Relaxed structures: TiCo3

In TiCo3, a fraction x of the Ti atoms was replaced by Ni. Every composition used one cell of 8 atoms with 2 of these sites, and the atoms and the lattice relaxed.

TiCo3 (Pm-3m), spin-polarized, relaxed in OFR2 (VASP):
{"group": "Pm-3m", "cell": {"a": 3.556}, "sites": [["Co", "3c", 0, 0.5, 0.5], ["Ti", "1a", 0, 0, 0]]}

TiNiCo6 (Fm-3m), spin-polarized, relaxed in PBEsol (Quantum ESPRESSO):
{"group": "Fm-3m", "cell": {"a": 7.022}, "sites": [["Co", "24d", 0, 0.25, 0.25], ["Ni", "4a", 0, 0, 0], ["Ti", "4b", 0, 0, 0.5]]}

TiNiCo6 (Fm-3m), spin-polarized, relaxed in OFR2 (VASP) (doubtful):
{"group": "Fm-3m", "cell": {"a": 7.027}, "sites": [["Co", "24d", 0, 0.25, 0.25], ["Ni", "4a", 0, 0, 0], ["Ti", "4b", 0, 0, 0.5]]}

NiCo3 (Pm-3m), spin-polarized, relaxed in r2SCAN (VASP):
{"group": "Pm-3m", "cell": {"a": 3.497}, "sites": [["Co", "3c", 0, 0.5, 0.5], ["Ni", "1a", 0, 0, 0]]}

NiCo3 (Pm-3m), spin-polarized, relaxed in OFR2 (VASP):
{"group": "Pm-3m", "cell": {"a": 3.462}, "sites": [["Co", "3c", 0, 0.5, 0.5], ["Ni", "1a", 0, 0, 0]]}
